Relaxed structures: TiIrRhGa

In TiIrRhGa, every Ga atom was replaced by Al, Cd or In. Each began in the structure of TiIrRhGa, and the atoms and the lattice relaxed within its symmetry.

TiIrRhGa (I-4m2), relaxed in HSE06:
{"group": "I-4m2", "cell": {"a": 4.086, "c": 6.738}, "sites": [["Ga", "2b", 0, 0, 0.5], ["Ir", "2c", 0, 0.5, 0.25], ["Rh", "2d", 0, 0.5, 0.75], ["Ti", "2a", 0, 0, 0]]}

TiIrRhAl (I-4m2), relaxed in PBEsol:
{"group": "I-4m2", "cell": {"a": 4.098, "c": 6.651}, "sites": [["Al", "2b", 0, 0, 0.5], ["Ir", "2c", 0, 0.5, 0.25], ["Rh", "2d", 0, 0.5, 0.75], ["Ti", "2a", 0, 0, 0]]}

TiIrRhAl (I-4m2), relaxed in HSE06:
{"group": "I-4m2", "cell": {"a": 4.109, "c": 6.624}, "sites": [["Al", "2b", 0, 0, 0.5], ["Ir", "2c", 0, 0.5, 0.25], ["Rh", "2d", 0, 0.5, 0.75], ["Ti", "2a", 0, 0, 0]]}

TiIrRhCd (F-43m), relaxed in PBEsol:
{"group": "F-43m", "cell": {"a": 6.23}, "sites": [["Cd", "4b", 0, 0, 0.5], ["Ir", "4c", 0.25, 0.25, 0.25], ["Rh", "4d", 0.25, 0.25, 0.75], ["Ti", "4a", 0, 0, 0]]}

TiIrRhCd (F-43m), relaxed in HSE06:
{"group": "F-43m", "cell": {"a": 6.246}, "sites": [["Cd", "4b", 0, 0, 0.5], ["Ir", "4d", 0.25, 0.25, 0.75], ["Rh", "4c", 0.25, 0.25, 0.25], ["Ti", "4a", 0, 0, 0]]}

TiIrRhIn (I-4m2), relaxed in PBEsol:
{"group": "I-4m2", "cell": {"a": 4.18, "c": 7.022}, "sites": [["In", "2b", 0, 0, 0.5], ["Ir", "2c", 0, 0.5, 0.25], ["Rh", "2d", 0, 0.5, 0.75], ["Ti", "2a", 0, 0, 0]]}

TiIrRhIn (I-4m2), relaxed in HSE06:
{"group": "I-4m2", "cell": {"a": 4.212, "c": 6.958}, "sites": [["In", "2b", 0, 0, 0.5], ["Ir", "2c", 0, 0.5, 0.25], ["Rh", "2d", 0, 0.5, 0.75], ["Ti", "2a", 0, 0, 0]]}

TiIrRhAl (I-4m2), held on the lattice of TiIrRhGa, relaxed in r2SCAN:
{"group": "I-4m2", "cell": {"a": 4.09, "c": 6.777}, "sites": [["Al", "2b", 0, 0, 0.5], ["Ir", "2c", 0, 0.5, 0.25], ["Rh", "2d", 0, 0.5, 0.75], ["Ti", "2a", 0, 0, 0]]}

TiIrRhAl (I-4m2), held on the lattice of TiIrRhGa, relaxed in PBEsol:
{"group": "I-4m2", "cell": {"a": 4.06, "c": 6.785}, "sites": [["Al", "2b", 0, 0, 0.5], ["Ir", "2c", 0, 0.5, 0.25], ["Rh", "2d", 0, 0.5, 0.75], ["Ti", "2a", 0, 0, 0]]}

TiIrRhAl (I-4m2), held on the lattice of TiIrRhGa, relaxed in HSE06:
{"group": "I-4m2", "cell": {"a": 4.086, "c": 6.738}, "sites": [["Al", "2b", 0, 0, 0.5], ["Ir", "2c", 0, 0.5, 0.25], ["Rh", "2d", 0, 0.5, 0.75], ["Ti", "2a", 0, 0, 0]]}
